Relaxed structures: YSc2GaN

In YSc2GaN, every N atom was replaced by C or O. Each began in the structure of YSc2GaN, and the atoms and the lattice relaxed within its symmetry.

YSc2GaN (P4/mmm), relaxed in AM05 (VASP):
{"group": "P4/mmm", "cell": {"a": 4.381, "c": 4.649}, "sites": [["Ga", "1c", 0.5, 0.5, 0], ["N", "1b", 0, 0, 0.5], ["Sc", "2e", 0, 0.5, 0.5], ["Y", "1a", 0, 0, 0]]}

YSc2GaN (P4/mmm), relaxed in r2SCAN+rVV10 (VASP):
{"group": "P4/mmm", "cell": {"a": 4.408, "c": 4.678}, "sites": [["Ga", "1c", 0.5, 0.5, 0], ["N", "1b", 0, 0, 0.5], ["Sc", "2e", 0, 0.5, 0.5], ["Y", "1a", 0, 0, 0]]}

YSc2GaC (P4/mmm), relaxed in AM05 (VASP):
{"group": "P4/mmm", "cell": {"a": 4.475, "c": 4.763}, "sites": [["C", "1b", 0, 0, 0.5], ["Ga", "1c", 0.5, 0.5, 0], ["Sc", "2e", 0, 0.5, 0.5], ["Y", "1a", 0, 0, 0]]}

YSc2GaC (P4/mmm), relaxed in r2SCAN+rVV10 (VASP):
{"group": "P4/mmm", "cell": {"a": 4.505, "c": 4.793}, "sites": [["C", "1b", 0, 0, 0.5], ["Ga", "1c", 0.5, 0.5, 0], ["Sc", "2e", 0, 0.5, 0.5], ["Y", "1a", 0, 0, 0]]}

YSc2GaO (P4/mmm), unstable to distortion according to a learned potential, relaxed in PBEsol (our DFT code):
{"group": "P4/mmm", "cell": {"a": 4.341, "c": 4.606}, "sites": [["Ga", "1c", 0.5, 0.5, 0], ["O", "1b", 0, 0, 0.5], ["Sc", "2e", 0, 0.5, 0.5], ["Y", "1a", 0, 0, 0]]}

YSc2GaO (P4/mmm), unstable to distortion according to a learned potential, relaxed in AM05 (VASP):
{"group": "P4/mmm", "cell": {"a": 4.35, "c": 4.605}, "sites": [["Ga", "1c", 0.5, 0.5, 0], ["O", "1b", 0, 0, 0.5], ["Sc", "2e", 0, 0.5, 0.5], ["Y", "1a", 0, 0, 0]]}

YSc2GaO (P4/mmm), unstable to distortion according to a learned potential, relaxed in r2SCAN+rVV10 (VASP):
{"group": "P4/mmm", "cell": {"a": 4.375, "c": 4.638}, "sites": [["Ga", "1c", 0.5, 0.5, 0], ["O", "1b", 0, 0, 0.5], ["Sc", "2e", 0, 0.5, 0.5], ["Y", "1a", 0, 0, 0]]}
